Tetragonal Hf3RuPd2 from first principles

The starting structure is a calculated one from the Alexandria database (agm002380426).

We optimised the atoms and lattice with plane-wave r2SCAN in our DFT code, keeping the symmetry. We then ran the hybrid HSE06 (our DFT code) on the result. For comparison we relaxed it with PBEsol (our DFT code) and the machine-learned potential PET-OMat-S.

Computing times, on virtual CPUs of a shared AMD EPYC server
Method | k-points | One run
r2SCAN (our DFT code) | 12×12×4 | 68 s on 1 CPU
r2SCAN (VASP) | 12×12×4 | not given
PBEsol (our DFT code) | 12×12×4 | 43 s on 1 CPU
r2SCAN+SOC (our DFT code) | 12×12×4 | 2.2 min on 2 CPUs
r2SCAN-L (VASP) | 12×12×4 | not given
HSE06 (our DFT code) | 11×11×4 | 2.1 min on 8 CPUs
HISS (our DFT code) | 11×11×4 | 88 s on 8 CPUs
PET-OMat-S | n/a | under 1 s on 1 CPU
One run is the wall time to compute the 6-atom cell from scratch, at fixed geometry with those k-points, plus any analysis of its bands, orbitals and charges, which differs between methods.

HSE06 tends to make a metal's bands too wide and its moments too large, so a GGA is often nearer to measurement. The density of states is a broadened average over interpolated bands, and can be 20% or more from the value at the Fermi level itself.

Property | r2SCAN | HSE06 | PBEsol | PET-OMat-S
Formation energy (eV/atom) | −0.692 | n/a | −0.665 | −0.676
Volume per atom (Å³) | 17.69 | n/a | 17.32 | 17.94
Bulk modulus (GPa) | n/a | n/a | 178 | 159
Density of states at E_F (states/eV per atom) | 0.63 | 0.48 | 0.68 | n/a
Shear modulus (GPa) | n/a | n/a | 51 | 44
Debye temperature from elasticity (K) | n/a | n/a | 252 | 235
Highest phonon at Γ (cm⁻¹) | n/a | n/a | 182 | 176

It has no band gap in r2SCAN. It has none in HSE06 or HISS either.

At 0 K, PBEsol finds no imaginary vibration at the zone centre.

The crystal is tetragonal (P4/mmm). Its primitive cell in fractional coordinates:
a, b, c = 3.216, 3.216, 10.261 Å; α, β, γ = 90°, 90°, 90°
Ru 0.5 0.5 0.5
Pd 0.5 0.5 0.1794
Pd 0.5 0.5 0.8206
Hf 0 0 0
Hf 0 0 0.3406
Hf 0 0 0.6594